Relaxed structures: ZrTiInC

One point defect at a time was put into ZrTiInC: In vacancy (next to 6 In and 6 Zr); Ti interstitial; N interstitial. The perfect cell has 32 atoms. Its lattice was held, and the atoms relaxed.

A neutral In vacancy (next to 6 In and 6 Zr) in ZrTiInC (P-6m2), 32-atom cell, relaxed in PBEsol (VASP):
{"group": "P-6m2", "cell": {"a": 6.448, "c": 14.505}, "sites": [["C", "2i", "2/3", "1/3", 0.2625], ["C", "6n", 0.1665, 0.333, 0.2628], ["In", "1d", "1/3", "2/3", 0.5], ["In", "3j", 0.003, 0.5015, 0], ["In", "3k", 0.3336, 0.1668, 0.5], ["Ti", "2g", 0, 0, 0.335], ["Ti", "6n", 0.0009, 0.5004, 0.335], ["Zr", "2h", "1/3", "2/3", 0.1737], ["Zr", "6n", 0.335, 0.1675, 0.1738]]}

A neutral Ti interstitial in ZrTiInC (P-6m2), 32-atom cell, relaxed in PBEsol (VASP):
{"group": "Amm2", "cell": {"a": 14.505, "b": 6.448, "c": 11.168}, "sites": [["C", "4c", 0.2316, 0, 0.5135], ["C", "4c", 0.2334, 0, 0.01], ["C", "8f", 0.2347, 0.249, 0.2644], ["In", "2a", 0, 0, 0.3455], ["In", "2a", 0, 0, 0.8465], ["In", "4d", 0, 0.2498, 0.097], ["In", "4e", 0.5, 0.1982, 0.2313], ["In", "4e", 0.5, 0.1988, 0.9578], ["Ti", "2b", 0.5, 0, 0.5948], ["Ti", "4c", 0.1618, 0, 0.6813], ["Ti", "4c", 0.163, 0, 0.1805], ["Ti", "8f", 0.1621, 0.2497, 0.9283], ["Zr", "4c", 0.3269, 0, 0.351], ["Zr", "4c", 0.3271, 0, 0.8424], ["Zr", "8f", 0.3213, 0.2495, 0.5963]]}

A neutral N interstitial in ZrTiInC (P-6m2), 32-atom cell, relaxed in PBEsol (VASP):
{"group": "P3m1", "cell": {"a": 6.448, "c": 14.505}, "sites": [["C", "1c", "2/3", "1/3", 0.2711], ["C", "1c", "2/3", "1/3", 0.7292], ["C", "3d", 0.1662, 0.3323, 0.2695], ["C", "3d", 0.1671, 0.3341, 0.7324], ["In", "1a", 0, 0, 0.9701], ["In", "1b", "1/3", "2/3", 0.4996], ["In", "3d", 0.3337, 0.1669, 0.5004], ["In", "3d", 0.5004, 0.0008, 0.9977], ["N", "1a", 0, 0, 0.109], ["Ti", "1a", 0, 0, 0.3426], ["Ti", "1a", 0, 0, 0.6605], ["Ti", "3d", 0.0002, 0.5001, 0.34], ["Ti", "3d", 0.0029, 0.5014, 0.6597], ["Zr", "1b", "1/3", "2/3", 0.1788], ["Zr", "1b", "1/3", "2/3", 0.8232], ["Zr", "3d", 0.3266, 0.1633, 0.1761], ["Zr", "3d", 0.3395, 0.1698, 0.8186]]}
